Relaxed structures: Ba2In5Al3

Hydrostatic pressure was applied to Ba2In5Al3. The atoms and the lattice relaxed at each pressure.

Ba2In5Al3 (P-4m2), at 0.5 GPa, relaxed in r2SCAN (VASP):
{"group": "P-4m2", "cell": {"a": 4.82, "c": 11.707}, "sites": [["Al", "1d", 0, 0, 0.5], ["Al", "2g", 0, 0.5, 0.6206], ["Ba", "2g", 0, 0.5, 0.2606], ["In", "1a", 0, 0, 0], ["In", "1b", 0.5, 0.5, 0], ["In", "1c", 0.5, 0.5, 0.5], ["In", "2g", 0, 0.5, 0.8533]]}

Ba2In5Al3 (P-4m2), at 0.5 GPa, relaxed in PBEsol (GPAW):
{"group": "P-4m2", "cell": {"a": 4.757, "c": 11.612}, "sites": [["Al", "1d", 0, 0, 0.5], ["Al", "2g", 0, 0.5, 0.6218], ["Ba", "2g", 0, 0.5, 0.2604], ["In", "1a", 0, 0, 0], ["In", "1b", 0.5, 0.5, 0], ["In", "1c", 0.5, 0.5, 0.5], ["In", "2g", 0, 0.5, 0.8533]]}

Ba2In5Al3 (P-4m2), at 1 GPa, relaxed in r2SCAN (VASP):
{"group": "P-4m2", "cell": {"a": 4.802, "c": 11.68}, "sites": [["Al", "1d", 0, 0, 0.5], ["Al", "2g", 0, 0.5, 0.6207], ["Ba", "2g", 0, 0.5, 0.2606], ["In", "1a", 0, 0, 0], ["In", "1b", 0.5, 0.5, 0], ["In", "1c", 0.5, 0.5, 0.5], ["In", "2g", 0, 0.5, 0.8531]]}

Ba2In5Al3 (P-4m2), at 1 GPa, relaxed in PBEsol (GPAW):
{"group": "P-4m2", "cell": {"a": 4.74, "c": 11.582}, "sites": [["Al", "1d", 0, 0, 0.5], ["Al", "2g", 0, 0.5, 0.6219], ["Ba", "2g", 0, 0.5, 0.2604], ["In", "1a", 0, 0, 0], ["In", "1b", 0.5, 0.5, 0], ["In", "1c", 0.5, 0.5, 0.5], ["In", "2g", 0, 0.5, 0.8532]]}

Ba2In5Al3 (P-4m2), at 1.5 GPa, relaxed in r2SCAN (VASP):
{"group": "P-4m2", "cell": {"a": 4.785, "c": 11.648}, "sites": [["Al", "1d", 0, 0, 0.5], ["Al", "2g", 0, 0.5, 0.6208], ["Ba", "2g", 0, 0.5, 0.2606], ["In", "1a", 0, 0, 0], ["In", "1b", 0.5, 0.5, 0], ["In", "1c", 0.5, 0.5, 0.5], ["In", "2g", 0, 0.5, 0.853]]}

Ba2In5Al3 (P-4m2), at 1.5 GPa, relaxed in PBEsol (GPAW):
{"group": "P-4m2", "cell": {"a": 4.723, "c": 11.554}, "sites": [["Al", "1d", 0, 0, 0.5], ["Al", "2g", 0, 0.5, 0.622], ["Ba", "2g", 0, 0.5, 0.2603], ["In", "1a", 0, 0, 0], ["In", "1b", 0.5, 0.5, 0], ["In", "1c", 0.5, 0.5, 0.5], ["In", "2g", 0, 0.5, 0.8531]]}

Ba2In5Al3 (P-4m2), at 2 GPa, relaxed in r2SCAN (VASP):
{"group": "P-4m2", "cell": {"a": 4.77, "c": 11.622}, "sites": [["Al", "1d", 0, 0, 0.5], ["Al", "2g", 0, 0.5, 0.6209], ["Ba", "2g", 0, 0.5, 0.2606], ["In", "1a", 0, 0, 0], ["In", "1b", 0.5, 0.5, 0], ["In", "1c", 0.5, 0.5, 0.5], ["In", "2g", 0, 0.5, 0.8529]]}

Ba2In5Al3 (P-4m2), at 2 GPa, relaxed in PBEsol (GPAW):
{"group": "P-4m2", "cell": {"a": 4.708, "c": 11.526}, "sites": [["Al", "1d", 0, 0, 0.5], ["Al", "2g", 0, 0.5, 0.6221], ["Ba", "2g", 0, 0.5, 0.2602], ["In", "1a", 0, 0, 0], ["In", "1b", 0.5, 0.5, 0], ["In", "1c", 0.5, 0.5, 0.5], ["In", "2g", 0, 0.5, 0.853]]}
